Relaxed structures: Sr2V2O7

The outermost plane of O on both faces of a (110) film of Sr2V2O7 was replaced by S or Se. The film has 22 atoms in its cell. They relaxed, at the in-plane lattice that an earlier step gave it.

A (110) film of Sr2V2O7, about 12 Å thick (on the ordered crystal's own axes), relaxed in PBEsol:
22
Lattice="4.9855 0.0001 0 -0.7493 6.092 0 0 0 23.3905" pbc="T T F"
O 0.721 2.304 6.622
O 2.064 4.72 6.85
Sr 3.98 0.706 7.162
V 1.543 3.342 7.649
O 2.862 2.469 8.291
O 0.5 3.865 9.044
O 0.023 0.379 9.274
V 0.204 5.3 10.087
Sr 3.813 2.214 10.55
O 1.603 6.032 10.661
O 4.336 4.618 11.373
O 1.888 2.76 12.018
O 4.621 1.345 12.729
Sr 2.411 5.164 12.84
V 1.034 2.077 13.304
O 1.964 0.907 14.116
O 0.739 3.513 14.346
O 3.362 4.909 15.099
V -0.304 4.036 15.741
Sr 2.993 0.579 16.229
O 4.16 2.658 16.541
O 0.518 5.074 16.769

A (110) film of Sr2V2O7, about 12 Å thick (on the ordered crystal's own axes), with S for the outermost O, relaxed in PBEsol:
22
Lattice="4.9855 0.0001 0 -0.7493 6.092 0 0 0 23.1483" pbc="T T F"
S 1.448 2.348 5.836
O 2.709 4.997 6.732
Sr 4.042 1.155 6.909
V 1.96 3.719 7.443
O 3.083 2.85 8.345
O 0.665 4.288 8.531
O 0.001 0.611 9.118
V 0.19 5.467 9.791
O 2.291 0.075 10.515
Sr 3.737 2.199 10.572
O 4.317 4.602 10.975
O 1.907 2.775 12.173
O 4.682 1.21 12.633
Sr 2.487 5.179 12.577
V 1.048 1.91 13.357
O 1.987 0.675 14.03
O 0.573 3.089 14.617
O 3.141 4.528 14.803
V 4.264 3.658 15.706
Sr 2.931 0.131 16.239
O 3.515 2.381 16.417
S -0.209 5.029 17.312

A (110) film of Sr2V2O7, about 12 Å thick (on the ordered crystal's own axes), with Se for the outermost O, relaxed in PBEsol:
22
Lattice="4.9855 0.0001 0 -0.7493 6.092 0 0 0 23.1483" pbc="T T F"
Se 1.497 2.458 5.603
O 2.816 5.043 6.811
Sr 4.101 1.206 6.909
V 1.986 3.774 7.431
O 3.032 2.822 8.344
O 0.655 4.339 8.475
O 0.031 0.663 9.132
V 0.197 5.485 9.773
O 2.306 0.056 10.516
Sr 3.705 2.199 10.573
O 4.312 4.602 10.936
O 1.913 2.775 12.213
O 4.667 1.23 12.632
Sr 2.519 5.178 12.576
V 1.041 1.892 13.375
O 1.956 0.622 14.017
O 0.584 3.038 14.674
O 3.192 4.556 14.805
V 4.238 3.604 15.717
Sr 2.872 0.08 16.24
O 3.408 2.335 16.337
Se -0.258 4.919 17.545
